Relaxed structures: Ti5S4

Films of Ti5S4 with (110) faces were cut to different thicknesses. Each has the bulk's composition, and bare surfaces. The in-plane lattice was held at the bulk's, and all atoms relaxed.

The (110) surface of Ti5S4 (I4/m), 6.6 Å film, relaxed in r2SCAN:
9
Lattice="6.844 -0.0146 0 -0.8199 3.2627 0 0 0 17.2935" pbc="T T F"
S 0.878 1.955 6.499
Ti 5.586 3.138 6.675
S 4.353 1.094 7.303
Ti 2.151 0.541 8.148
Ti -0.41 1.631 8.647
Ti 3.873 2.708 9.146
S 1.671 2.154 9.991
Ti 0.438 0.11 10.619
S 5.146 1.293 10.795

The (110) surface of Ti5S4 (I4/m), 6.6 Å film, relaxed in PBEsol:
9
Lattice="6.7812 -0.0008 0 -0.8059 3.207 0 0 0 17.2935" pbc="T T F"
S 0.881 1.926 6.521
Ti 5.536 3.096 6.662
S 4.309 1.083 7.308
Ti 2.122 0.533 8.156
Ti -0.403 1.604 8.647
Ti 3.853 2.673 9.137
S 1.666 2.124 9.985
Ti 0.44 0.11 10.631
S 5.094 1.28 10.773

The (110) surface of Ti5S4 (I4/m), 13.2 Å film, relaxed in r2SCAN:
18
Lattice="6.844 -0.0146 0 -0.8199 3.2627 0 0 0 23.8714" pbc="T T F"
S 0.866 1.952 6.482
Ti 5.577 3.136 6.647
S 4.352 1.094 7.281
Ti 2.132 0.536 8.118
Ti 6.432 1.616 8.638
Ti 3.91 2.717 9.097
S 1.688 2.158 9.939
Ti 0.469 0.118 10.767
S 5.149 1.294 10.783
S 1.285 0.323 13.089
Ti 5.965 1.499 13.105
S 3.926 2.721 13.932
Ti 1.705 2.163 14.774
Ti 0.002 0 15.233
Ti 4.302 1.081 15.753
S 2.082 0.523 16.591
Ti 0.038 1.744 17.224
S 4.748 2.928 17.389

The (110) surface of Ti5S4 (I4/m), 13.2 Å film, relaxed in PBEsol:
18
Lattice="6.7812 -0.0008 0 -0.8059 3.207 0 0 0 23.8714" pbc="T T F"
S 0.857 1.92 6.535
Ti 5.514 3.09 6.665
S 4.296 1.08 7.318
Ti 2.094 0.526 8.156
Ti 6.363 1.599 8.666
Ti 3.868 2.677 9.128
S 1.664 2.123 9.977
Ti 0.449 0.113 10.789
S 5.074 1.275 10.796
S 1.304 0.328 13.076
Ti 5.93 1.49 13.083
S 3.908 2.687 13.894
Ti 1.704 2.133 14.743
Ti 0.015 0.004 15.205
Ti 4.284 1.077 15.715
S 2.082 0.523 16.553
Ti 0.058 1.719 17.207
S 4.715 2.89 17.336

The (110) surface of Ti5S4 (I4/m), 19.7 Å film, relaxed in r2SCAN:
27
Lattice="6.844 -0.0146 0 -0.8199 3.2627 0 0 0 30.4492" pbc="T T F"
S 0.881 1.956 6.453
Ti 5.59 3.139 6.617
S 4.365 1.097 7.249
Ti 2.146 0.539 8.09
Ti -0.399 1.634 8.608
Ti 3.923 2.72 9.065
S 1.698 2.161 9.912
Ti 0.474 0.119 10.741
S 5.16 1.297 10.748
S 1.287 0.323 13.064
Ti 5.965 1.499 13.068
S 3.933 2.723 13.899
Ti 1.688 2.158 14.748
Ti 0 0 15.225
Ti 4.336 1.09 15.702
S 2.091 0.525 16.55
Ti 0.059 1.749 17.381
S 4.737 2.925 17.385
S 0.864 1.951 19.701
Ti 5.55 3.129 19.708
S 4.326 1.087 20.538
Ti 2.101 0.528 21.384
Ti 6.423 1.614 21.841
Ti 3.878 2.709 22.359
S 1.659 2.151 23.201
Ti 0.434 0.109 23.832
S 5.143 1.292 23.996

The (110) surface of Ti5S4 (I4/m), 19.7 Å film, relaxed in PBEsol:
27
Lattice="6.7812 -0.0008 0 -0.8059 3.207 0 0 0 30.4492" pbc="T T F"
S 0.887 1.928 6.535
Ti 5.543 3.098 6.664
S 4.325 1.087 7.314
Ti 2.122 0.533 8.156
Ti -0.39 1.607 8.665
Ti 3.895 2.684 9.123
S 1.688 2.129 9.979
Ti 0.47 0.118 10.79
S 5.098 1.281 10.788
S 1.297 0.326 13.086
Ti 5.921 1.488 13.082
S 3.904 2.686 13.891
Ti 1.681 2.127 14.755
Ti 0 0 15.225
Ti 4.294 1.079 15.695
S 2.071 0.52 16.558
Ti 0.054 1.718 17.367
S 4.678 2.88 17.363
S 0.878 1.925 19.661
Ti 5.506 3.088 19.659
S 4.287 1.077 20.471
Ti 2.08 0.523 21.326
Ti 6.366 1.6 21.784
Ti 3.853 2.673 22.293
S 1.651 2.12 23.135
Ti 0.432 0.109 23.785
S 5.089 1.279 23.914
